Relaxed structures from a DFT study of interstitial B in InP (F-43m)

They can include metastable forms, forms that only their symmetry keeps from distorting, and reference structures, such as a clean host or a free molecule. Many lattices were held, and may come from another functional.

A supercell with the defect (1 B, 32 In and 32 P atoms, charge +1), relaxed in r2SCAN:
65
Lattice="0 11.8937 0 -11.8937 0 0 0 0 11.8937" pbc="T T T"
In -5.927 0.009 0.005
In -8.915 2.998 0.005
In -2.977 2.987 0.008
In -5.937 5.948 0.008
In -0.149 0.187 0.183
In -8.738 8.775 0.183
P -4.454 1.497 1.494
P -7.427 4.47 1.493
P -1.484 4.466 1.49
P -10.433 7.42 1.498
P -4.458 7.44 1.49
P -1.504 10.384 1.498
P -10.401 1.574 1.57
P -7.35 10.416 1.57
In -8.915 0.009 2.994
In -2.977 0.012 2.984
In -5.939 2.984 2.981
In -0.012 3.036 3.033
In -8.912 5.947 2.983
In -2.979 5.945 2.965
In -11.891 8.927 2.997
In -5.888 8.912 3.033
P -1.494 7.429 4.449
P -7.427 1.497 4.467
P -1.484 1.492 4.463
P -10.392 4.486 4.482
P -4.457 4.467 4.463
P -7.431 7.44 4.463
P -10.404 10.414 4.462
P -4.437 10.425 4.483
In -5.937 0.012 5.944
In -8.912 2.987 5.943
In -2.979 2.968 5.941
In -5.956 5.945 5.941
In -0.02 5.938 5.935
In -8.939 8.907 5.937
In -2.985 8.903 5.936
In -0.016 11.878 5.938
P -10.433 1.501 7.417
P -4.457 1.492 7.437
P -7.431 4.466 7.436
P -1.494 4.452 7.426
P -10.417 7.401 7.398
P -4.471 7.429 7.427
P -7.422 10.384 7.417
P -1.521 10.399 7.4
In -8.737 0.186 8.772
In -0.098 8.823 8.822
In -11.89 2.999 8.924
In -5.887 3.036 8.908
In -8.938 5.94 8.904
In -2.985 5.937 8.901
In -5.923 8.927 8.923
In -2.983 11.878 8.904
B -10.694 10.12 10.121
P -1.504 1.502 10.381
P -7.35 1.574 10.413
P -10.404 4.465 10.41
P -4.438 4.486 10.422
P -7.422 7.42 10.381
P -1.522 7.401 10.397
P -4.458 10.414 10.41
P -9.698 11.121 11.117
In -0.016 5.94 11.876
In -2.983 8.907 11.875

A supercell with the defect (1 B, 108 In and 108 P atoms, charge +1), relaxed in r2SCAN:
217
Lattice="0 17.8406 0 -17.8406 0 0 0 0 17.8406" pbc="T T T"
In -11.862 0.006 0.005
In -5.953 0 0
In -14.861 3.005 0.005
In -8.907 2.98 0.006
In -2.992 2.987 0.001
In -11.887 5.96 0.006
In -5.947 5.951 0.003
In -0.006 5.955 0.007
In -14.867 8.915 0.001
In -8.916 8.92 0.003
In -2.977 8.917 -0.001
In -11.88 11.875 0.001
In -5.95 11.89 -0.001
In -8.912 14.861 0.007
In -0.151 0.193 0.195
In -14.674 14.716 0.194
P -10.395 1.496 1.496
P -4.461 1.485 1.485
P -13.371 4.472 1.496
P -7.426 4.464 1.493
P -1.492 4.464 1.488
P -16.354 7.435 1.49
P -10.403 7.441 1.493
P -4.462 7.436 1.488
P -13.382 10.406 1.485
P -7.431 10.405 1.488
P -1.488 10.405 1.486
P -16.382 13.361 1.498
P -10.403 13.375 1.488
P -4.462 13.379 1.486
P -1.507 16.326 1.498
P -7.432 16.354 1.49
P -16.345 1.579 1.578
P -13.288 16.362 1.578
In -14.862 0.005 3.005
In -8.907 0.006 2.98
In -2.993 0.002 2.988
In -11.886 2.981 2.981
In -5.942 2.978 2.979
In -0.016 3.047 3.046
In -14.861 5.96 2.98
In -8.917 5.95 2.977
In -2.981 5.952 2.974
In -11.889 8.925 2.979
In -5.948 8.92 2.975
In -0.004 8.918 2.975
In -14.866 11.875 2.988
In -8.915 11.887 2.974
In -2.976 11.891 2.97
In -17.835 14.873 3.002
In -11.821 14.851 3.046
In -5.949 14.864 2.975
P -13.371 1.496 4.472
P -7.427 1.493 4.464
P -1.492 1.488 4.464
P -16.339 4.499 4.499
P -10.402 4.465 4.465
P -4.458 4.462 4.462
P -13.374 7.44 4.464
P -7.432 7.435 4.462
P -1.49 7.434 4.459
P -16.359 10.401 4.466
P -10.405 10.409 4.462
P -4.461 10.407 4.457
P -13.379 13.375 4.464
P -7.434 13.378 4.459
P -1.489 13.378 4.46
P -4.466 16.349 4.466
P -16.35 16.358 4.475
P -10.368 16.369 4.499
In -5.948 5.947 5.947
In -8.92 8.919 5.947
In -2.98 8.917 5.942
In -5.95 11.888 5.942
In -0.004 11.89 5.95
In -2.977 14.864 5.95
In -11.887 0.006 5.96
In -5.948 0.003 5.951
In -0.006 0.007 5.955
In -14.861 2.98 5.96
In -8.917 2.977 5.95
In -2.98 2.974 5.953
In -11.89 5.95 5.95
In -0.009 5.967 5.967
In -14.864 8.919 5.951
In -11.893 11.887 5.952
In -14.86 14.861 5.955
In -8.9 14.858 5.967
P -16.354 1.49 7.435
P -10.403 1.493 7.44
P -4.462 1.488 7.436
P -13.374 4.464 7.44
P -7.432 4.462 7.435
P -1.489 4.459 7.434
P -16.35 7.438 7.439
P -10.405 7.435 7.435
P -4.462 7.431 7.431
P -13.38 10.405 7.436
P -7.436 10.406 7.431
P -1.491 10.4 7.427
P -16.355 13.377 7.432
P -10.408 13.377 7.433
P -4.467 13.376 7.427
P -13.378 16.354 7.435
P -7.43 16.358 7.438
P -1.49 16.353 7.432
In -14.867 0 8.915
In -8.917 0.003 8.92
In -2.977 -0.001 8.917
In -11.889 2.979 8.925
In -5.947 2.975 8.92
In -0.003 2.975 8.918
In -8.92 5.947 8.919
In -2.98 5.942 8.917
In -14.864 5.95 8.92
In -11.892 8.92 8.919
In -5.953 8.915 8.915
In -0.008 8.911 8.911
In -14.868 11.89 8.917
In -8.925 11.888 8.917
In -2.987 11.88 8.905
In -11.892 14.864 8.918
In -5.957 14.86 8.911
In -0.01 14.857 8.912
P -13.382 1.485 10.405
P -7.431 1.488 10.405
P -1.488 1.486 10.405
P -16.358 4.465 10.402
P -10.405 4.463 10.409
P -4.46 4.456 10.407
P -13.379 7.436 10.405
P -7.436 7.431 10.405
P -1.491 7.426 10.401
P -16.352 10.386 10.386
P -10.411 10.407 10.407
P -4.467 10.4 10.4
P -13.382 13.379 10.405
P -7.441 13.376 10.4
P -1.5 13.367 10.388
P -16.359 16.349 10.394
P -10.402 16.35 10.401
P -4.482 16.357 10.386
In -0.025 11.847 11.847
In -3.02 14.843 11.847
In -11.881 0.002 11.875
In -5.95 -0.001 11.89
In -14.865 2.986 11.876
In -8.915 2.975 11.886
In -2.975 2.97 11.892
In -5.95 5.942 11.887
In -0.003 5.949 11.891
In -11.893 5.953 11.886
In -14.868 8.917 11.89
In -8.925 8.917 11.887
In -2.986 8.905 11.881
In -11.897 11.891 11.891
In -5.962 11.881 11.881
In -14.894 14.849 11.875
In -8.918 14.864 11.89
In -0.018 17.814 11.875
P -16.373 13.322 13.322
P -1.545 16.334 13.322
P -16.381 1.496 13.361
P -10.402 1.488 13.374
P -4.462 1.486 13.379
P -13.379 4.465 13.374
P -7.433 4.459 13.377
P -1.489 4.459 13.378
P -16.355 7.432 13.377
P -10.408 7.434 13.377
P -4.467 7.426 13.376
P -13.382 10.405 13.379
P -7.441 10.4 13.376
P -1.5 10.388 13.367
P -10.408 13.378 13.378
P -4.479 13.367 13.367
P -13.37 16.327 13.361
P -7.435 16.353 13.377
In -14.677 0.19 14.72
In -0.129 14.738 14.734
In -3.019 11.848 14.844
In -14.894 11.874 14.85
In -2.993 17.813 14.849
In -8.912 0.007 14.861
In -17.834 3.001 14.874
In -11.821 3.046 14.85
In -5.949 2.975 14.863
In -2.976 5.949 14.864
In -14.86 5.955 14.861
In -8.901 5.967 14.858
In -11.893 8.918 14.863
In -5.956 8.911 14.86
In -0.01 8.912 14.857
In -8.918 11.891 14.864
In -11.866 14.873 14.873
In -5.956 14.857 14.857
B -16.667 16.04 16.031
P -1.506 1.496 16.326
P -4.466 4.465 16.349
P -16.359 10.394 16.35
P -10.402 10.401 16.349
P -1.543 13.324 16.334
P -13.37 13.361 16.326
P -4.473 16.349 16.349
P -7.432 1.49 16.354
P -13.289 1.578 16.361
P -16.35 4.474 16.358
P -10.368 4.499 16.369
P -13.378 7.435 16.354
P -7.429 7.438 16.358
P -1.49 7.432 16.353
P -4.481 10.386 16.357
P -7.435 13.377 16.353
P -10.393 16.358 16.357
P -15.674 17.034 17.039
In -0.018 11.875 17.814
In -2.992 14.849 17.814

A supercell with the defect (1 B, 32 In and 32 P atoms, charge +1), relaxed in HSE06 with r2SCAN's correction to the forces for the k-mesh:
65
Lattice="0 11.8446 0 -11.8446 0 0 0 0 11.8446" pbc="T T T"
In -8.886 2.973 -0.001
In -2.972 2.968 0.006
In -5.917 5.912 0.005
In -5.911 11.843 -0.001
In -0.163 0.173 0.175
In -8.713 8.723 0.173
P -4.442 1.482 1.48
P -7.401 4.442 1.48
P -1.482 4.441 1.479
P -10.395 7.379 1.488
P -4.443 7.402 1.479
P -1.505 10.334 1.488
P -10.366 1.554 1.551
P -7.33 10.362 1.551
In -2.972 0.005 2.968
In -5.921 2.963 2.964
In -0.016 3.012 3.014
In -8.879 5.912 2.968
In -2.971 5.914 2.952
In -5.872 8.869 3.014
In -0.002 8.882 2.979
In -8.886 11.843 2.974
P -7.402 1.482 4.44
P -1.482 1.481 4.439
P -4.442 4.441 4.439
P -7.403 7.401 4.438
P -1.489 7.394 4.427
P -10.365 10.363 4.437
P -10.354 4.46 4.458
P -4.422 10.374 4.459
In -5.917 0.004 5.913
In -8.88 2.966 5.913
In -2.971 2.95 5.915
In -5.933 5.913 5.914
In -0.024 5.906 5.909
In -8.908 8.86 5.907
In -2.976 8.859 5.911
In -0.024 11.82 5.907
P -10.394 1.488 7.377
P -4.443 1.48 7.399
P -7.403 4.44 7.399
P -1.49 4.428 7.393
P -10.378 7.367 7.366
P -4.455 7.393 7.393
P -7.394 10.334 7.377
P -1.513 10.349 7.368
In -8.712 0.171 8.724
In -0.092 8.787 8.792
In -5.872 3.011 8.869
In -0.001 2.975 8.883
In -8.908 5.905 8.862
In -2.976 5.906 8.862
In -5.907 8.881 8.883
In -2.978 11.819 8.862
B -10.64 10.084 10.089
P -1.506 1.49 10.332
P -7.395 7.379 10.332
P -1.515 7.368 10.348
P -7.331 1.553 10.36
P -10.366 4.439 10.361
P -4.424 4.46 10.371
P -4.445 10.362 10.361
P -9.644 11.086 11.084
In -0.024 5.905 11.822
In -2.978 8.86 11.822

A supercell with the defect (1 B, 32 In and 32 P atoms, charge +1), relaxed in PBEsol with r2SCAN's correction to the forces for the k-mesh:
65
Lattice="0 11.8636 0 -11.8636 0 0 0 0 11.8636" pbc="T T T"
In -2.982 2.962 0.003
In -5.936 5.916 0.003
In -0.173 0.126 0.128
In -8.772 8.724 0.128
P -10.405 1.536 1.534
P -4.462 1.476 1.474
P -7.422 4.436 1.474
P -1.491 4.44 1.479
P -10.426 7.38 1.487
P -4.458 7.406 1.479
P -1.518 10.335 1.487
P -7.361 10.357 1.534
In -2.982 0.001 2.964
In -5.934 2.964 2.966
In -0.014 3.016 3.017
In -8.896 5.916 2.964
In -2.978 5.919 2.954
In -5.882 8.883 3.017
In -0.003 8.894 2.983
In -8.909 11.853 2.963
P -7.422 1.476 4.434
P -1.491 1.481 4.438
P -4.453 4.445 4.443
P -7.416 7.406 4.438
P -1.494 7.404 4.433
P -10.384 10.378 4.443
P -10.376 4.476 4.474
P -4.422 10.385 4.474
In -5.936 0.001 5.918
In -8.896 2.962 5.918
In -2.978 2.952 5.921
In -5.945 5.919 5.921
In -0.026 5.935 5.937
In -8.927 8.86 5.911
In -2.963 8.872 5.937
In -0.037 11.834 5.911
P -10.426 1.489 7.378
P -4.458 1.481 7.404
P -7.416 4.44 7.404
P -1.494 4.435 7.402
P -10.406 7.41 7.409
P -4.463 7.404 7.402
P -7.408 10.335 7.378
P -1.487 10.355 7.409
In -8.772 0.126 8.726
In -5.882 3.016 8.885
In -0.003 2.981 8.896
In -8.927 5.909 8.862
In -2.963 5.935 8.874
In -11.86 8.901 8.903
In -5.917 8.894 8.896
In -2.989 11.834 8.862
B -10.547 10.214 10.214
P -1.518 1.489 10.333
P -7.408 7.38 10.333
P -7.361 1.536 10.355
P -10.384 4.445 10.376
P -4.422 4.476 10.383
P -1.487 7.41 10.353
P -4.453 10.378 10.376
P -9.535 11.227 11.225
In -0.037 5.909 11.836
In -2.989 8.86 11.836
In -8.909 2.961 11.855
In -5.937 11.853 11.855
